Magnetic moments of AgCoMnF6 (P321)

The starting structure is that of LiMnVF6 (P321), with V replaced by Co, and Li replaced by Ag.

VASP relaxed the atoms and the lattice in PBE+U, with PBE PAW potentials (F, Mn_pv, Co, Ag), a 520 eV cutoff, Gaussian smearing of 0.05 eV, U = 3.9 eV on Mn d, U = 3.32 eV on Co d and 3×3×5 k-points along the computed cell's own vectors. r2SCAN was run once at that geometry, with no U, from the same starting spins. The spins are collinear and spin–orbit coupling is left out, so no moment has an orbital part. An atom's moment is the part within a sphere round it, so the atoms' moments needn't add up to the cell's. In a test, such moments on V to Ni lay typically 0.2 to 0.4 μB from measured ordered moments. In a test, a search of spin orders like the one below ended with antiparallel spins for three in four known antiferromagnets, and with parallel ones for seven in eight ferromagnets.

Computing times, on virtual CPUs of a shared Intel Xeon server
Method | k-points | Work | Runs | Total CPU time
PBE+U (VASP) | 3×3×5 | 1 cell of 27 atoms, relaxed | 20 | 40 h
r2SCAN (VASP) | 3×3×5 | 1 cell of 27 atoms, fixed geometry | 1 | 4 h
A total includes any relaxation, mostly from another method's geometry, and further runs for band edges, spin states, other properties or references, whose cells and meshes can differ.

The PBE+U formation energy is against the pure elements, each relaxed by the same method but with no U on Mn or Co. It includes the fitted corrections of Wang et al. (2021) that the Materials Project uses: −0.462 eV for each F, −1.668 eV for each Mn and −1.638 eV for each Co. In a test on known compounds, such values lay typically 0.05 eV per atom from measured enthalpies, and over 0.18 in one case of ten. It doesn't show whether the crystal is stable against other compounds.

The crystal is trigonal, P321 (No. 150), with a = 9.319 Å, c = 4.737 Å. These and the sites are of the conventional cell, and the computed one has 27 atoms.

Element | Site | Position | Spin moment in PBE+U (μB) | Spin moment in r2SCAN (μB)
F | 6g | 0.0787, 0.5293, 0.2513 | 0.03 | 0.05
F | 6g | 0.4223, 0.2273, 0.2285 | −0.02 | 0.00
F | 6g | 0.1336, 0.2551, 0.2591 | 0.03 | 0.05
Mn | 3e | 0, 0.6589, 0 | 4.08 | 3.96
Co | 3f | 0, 0.3234, 1/2 | 2.79 | 2.74
Ag | 1a | 0, 0, 0 | −0.04 | 0.01
Ag | 2d | 1/3, 2/3, 0.4891 | −0.15 | −0.11

Property | Method and value
Net spin moment of the 27-atom cell | PBE+U gives 21.00 μB, r2SCAN gives 21.02 μB
Formation energy | PBE+U gives −2.225 eV/atom
Volume | PBE+U gives 13.20 Å³ per atom

In PBE+U the state given has parallel spins, and a gap at the computed k-points. Its spins started with sizes of 5 μB on Mn and 4 μB on Co. The crystal was first relaxed from a start with parallel spins, and two other patterns of signs were then tried at that geometry. The first state is the one given. The nearest other had antiparallel spins that don't cancel, with a net moment of 13.00 μB for this cell, and lay 5 meV per atom of Co or Mn above it. So small a difference leaves the true order open. The same was done from low starting moments on Co, which ended 95 meV per atom higher, with up to 0.1 μB on Co. The relaxation kept the symmetry of the atoms and their starting spins. Any distortions of under 0.02 Å were then averaged out.